Relaxed structures: NbIr3

In NbIr3, one Nb atom in 8 was replaced by Li or Re. All runs used one cell of 32 atoms, in which the atoms and the lattice relaxed.

Li substituting for Nb in NbIr3 (Pm-3m), 1 in 8, relaxed in r2SCAN:
{"group": "Pm-3m", "cell": {"a": 7.775}, "sites": [["Ir", "12i", 0, 0.2499, 0.2499], ["Ir", "12j", 0.2506, 0.2506, 0.5], ["Li", "1a", 0, 0, 0], ["Nb", "1b", 0.5, 0.5, 0.5], ["Nb", "3c", 0, 0.5, 0.5], ["Nb", "3d", 0, 0, 0.5]]}

Li substituting for Nb in NbIr3 (Pm-3m), 1 in 8, relaxed in PBEsol:
{"group": "Pm-3m", "cell": {"a": 7.739}, "sites": [["Ir", "12i", 0, 0.2498, 0.2498], ["Ir", "12j", 0.2505, 0.2505, 0.5], ["Li", "1a", 0, 0, 0], ["Nb", "1b", 0.5, 0.5, 0.5], ["Nb", "3c", 0, 0.5, 0.5], ["Nb", "3d", 0, 0, 0.5]]}

Re substituting for Nb in NbIr3 (Pm-3m), 1 in 8, relaxed in r2SCAN:
{"group": "Pm-3m", "cell": {"a": 7.788}, "sites": [["Ir", "12i", 0, 0.247, 0.247], ["Ir", "12j", 0.2497, 0.2497, 0.5], ["Nb", "1b", 0.5, 0.5, 0.5], ["Nb", "3c", 0, 0.5, 0.5], ["Nb", "3d", 0, 0, 0.5], ["Re", "1a", 0, 0, 0]]}

Re substituting for Nb in NbIr3 (Pm-3m), 1 in 8, relaxed in PBEsol:
{"group": "Pm-3m", "cell": {"a": 7.753}, "sites": [["Ir", "12i", 0, 0.2472, 0.2472], ["Ir", "12j", 0.2497, 0.2497, 0.5], ["Nb", "1b", 0.5, 0.5, 0.5], ["Nb", "3c", 0, 0.5, 0.5], ["Nb", "3d", 0, 0, 0.5], ["Re", "1a", 0, 0, 0]]}
